Relaxed structures: Ge3Si2C

Films of Ge3Si2C with (11-20) faces were cut to different thicknesses. Each has the bulk's composition, and bare surfaces. The in-plane lattice was held at the bulk's, and all atoms relaxed.

Ge3Si2C (P3m1), relaxed in PBEsol:
{"group": "P3m1", "cell": {"a": 3.705, "c": 9.189}, "sites": [["C", "1a", 0, 0, 0.5022], ["Ge", "1a", 0, 0, 0.7179], ["Ge", "1b", "1/3", "2/3", 0.8268], ["Ge", "1c", "2/3", "1/3", 0.44], ["Si", "1b", "1/3", "2/3", 0.0857], ["Si", "1c", "2/3", "1/3", 0.1773]]}

The (11-20) surface of Ge3Si2C (P3m1), 3.7 Å film, relaxed in PBEsol:
12
Lattice="9.1893 0 0 0 6.4185 0 0 0 14.8523" pbc="T T F"
Ge 1.433 1.408 5.951
Si 7.501 5.416 6.195
Si 8.537 0.913 7.105
C 4.444 3.363 7.209
Ge 5.396 5.009 7.285
Ge 2.555 3.147 7.353
Ge 2.555 6.356 7.5
C 4.444 0.154 7.644
Ge 5.396 1.799 7.568
Si 8.537 4.122 7.747
Si 7.501 2.207 8.657
Ge 1.433 4.617 8.901

The (11-20) surface of Ge3Si2C (P3m1), 5.6 Å film, relaxed in PBEsol:
18
Lattice="9.1893 0 0 0 6.4185 0 0 0 16.7047" pbc="T T F"
Ge 1.711 0.736 6.004
Si 7.541 5.26 6.064
Ge 2.493 2.985 6.909
Si 8.607 0.765 6.979
Ge 5.275 5.234 6.981
C 4.328 3.515 7.593
C 4.604 0.151 8.352
Ge 2.612 0.406 8.352
Ge 5.421 1.978 8.352
Si 7.725 2.417 8.352
Ge 1.279 4.619 8.352
Si 8.046 4.784 8.352
C 4.328 3.515 9.112
Si 8.607 0.765 9.726
Ge 5.275 5.234 9.723
Ge 2.493 2.985 9.796
Si 7.541 5.26 10.641
Ge 1.711 0.736 10.701

The (11-20) surface of Ge3Si2C (P3m1), 7.4 Å film, relaxed in PBEsol:
24
Lattice="9.1893 0 0 0 6.4185 0 0 0 18.557" pbc="T T F"
Ge 1.704 0.779 5.9
Si 7.442 5.264 6.02
Ge 2.606 2.971 6.745
Si 8.573 0.735 6.824
C 4.403 3.422 7.142
Ge 5.28 5.181 7.151
Si 8.271 4.521 8.133
Ge 2.546 0.245 8.258
Ge 1.493 4.463 8.286
C 4.548 0.126 8.4
Ge 5.22 2.15 8.382
Si 7.645 2.237 8.356
C 4.548 3.335 10.157
Ge 5.22 5.359 10.175
Si 7.645 5.446 10.202
Ge 1.493 1.254 10.271
Ge 2.546 3.454 10.299
Si 8.271 1.312 10.424
C 4.403 0.213 11.415
Ge 5.28 1.972 11.406
Si 8.573 3.944 11.733
Ge 2.606 6.18 11.812
Si 7.442 2.054 12.537
Ge 1.704 3.988 12.657

The (11-20) surface of Ge3Si2C (P3m1), 9.3 Å film, relaxed in PBEsol:
30
Lattice="9.1893 0 0 0 6.4185 0 0 0 20.4094" pbc="T T F"
Ge 1.741 0.715 5.882
Si 7.416 5.218 6.009
Ge 2.675 2.958 6.616
Si 8.589 0.661 6.816
C 4.409 3.439 7.194
Ge 5.292 5.195 7.176
Si 8.232 4.493 8.147
Ge 2.566 0.204 8.207
Ge 1.516 4.406 8.197
Si 7.62 2.221 8.258
C 4.547 0.115 8.502
Ge 5.192 2.185 8.518
Ge 1.581 1.156 10.205
Si 8.394 1.175 10.205
C 4.566 3.246 10.205
Ge 2.553 3.371 10.205
Ge 5.109 5.445 10.205
Si 7.53 5.426 10.205
C 4.547 0.115 11.907
Ge 5.192 2.185 11.891
Ge 2.566 0.204 12.202
Si 7.62 2.221 12.151
Ge 1.516 4.406 12.212
Si 8.232 4.493 12.262
C 4.409 3.439 13.215
Ge 5.292 5.195 13.233
Si 8.589 0.661 13.593
Ge 2.675 2.958 13.793
Si 7.416 5.218 14.4
Ge 1.741 0.715 14.527
